Cubic USb2 from first principles

USb2 was derived from UAs2 (Pnma) by replacing As by Sb, then relaxing it anew from the pyrite structure.

How was it computed?
The geometry is from PBEsol (our DFT code, 420 eV cutoff) under symmetry constraints. Values from the machine-learned potential PET-OMat-S follow a separate relaxation.

Computing times, on virtual CPUs of a shared AMD EPYC server
Method | k-points | One run
PBEsol (our DFT code) | 4×4×4 | 82 s on 2 CPUs
r2SCAN (VASP) | 4×4×4 | not given
HSE06 (our DFT code) | 4×4×4 | 6.9 min on 16 CPUs
PET-OMat-S | n/a | under 1 s on 1 CPU
One run is the wall time to compute the 12-atom cell from scratch, at fixed geometry with those k-points, plus any analysis of its bands, orbitals and charges, which differs between methods.

A machine-learned potential finds that this structure, once disturbed, distorts and gains at least 286 meV per atom. In compounds of U, Np and Pu the orbital moment opposes the spin and is usually the larger, so a spin moment doesn't compare with a measured moment. Spin-orbit coupling is left out of the properties listed below, though it is strong in a 5f shell. PBEsol: Without a Hubbard U, the 5f levels lie too near the Fermi level, and PBEsol's volumes for magnetic 5f compounds are typically 4 to 5% below the measured ones. Bulk USb2 (pyrite) was computed with parallel spins. At its relaxed geometry under PBEsol, the lower of two antiparallel starts ends within 15 meV per magnetic atom, so the true order is left open.

What does the calculation predict?
Property | Method and value
Formation energy (eV/atom) | PBEsol gives 0.390, PET-OMat-S gives 0.215
Spin moment per atom (μB) | PBEsol gives 0.67
Volume per atom (Å³) | PBEsol gives 32.35, PET-OMat-S gives 34.31
Highest TO phonon at Γ (cm⁻¹) | PBEsol gives 137, PET-OMat-S gives 138

It has no band gap in PBEsol. It has none in HSE06 either. r2SCAN in the program VASP disagrees on the formation energy, giving −0.141 eV/atom. OFR2 in the program VASP has no result, as it failed a test of convergence.

What has been measured?
A sample of this composition has been made, with a cell that fits P4/nmm (Brubaker et al., 2020).

What is known of its stability?
At 0 K, PBEsol finds it unstable against strain. In PBEsol another structure, of space group P4/nmm, lies 586 meV/atom lower.

Where are the atoms?
data_USb2
_symmetry_space_group_name_H-M 'Pa-3'
_symmetry_Int_Tables_number 205
_cell_length_a 7.295
_cell_length_b 7.295
_cell_length_c 7.295
_cell_angle_alpha 90
_cell_angle_beta 90
_cell_angle_gamma 90
loop_
_atom_site_label
_atom_site_fract_x
_atom_site_fract_y
_atom_site_fract_z
U1 0 0 0
Sb1 0.3865 0.3865 0.3865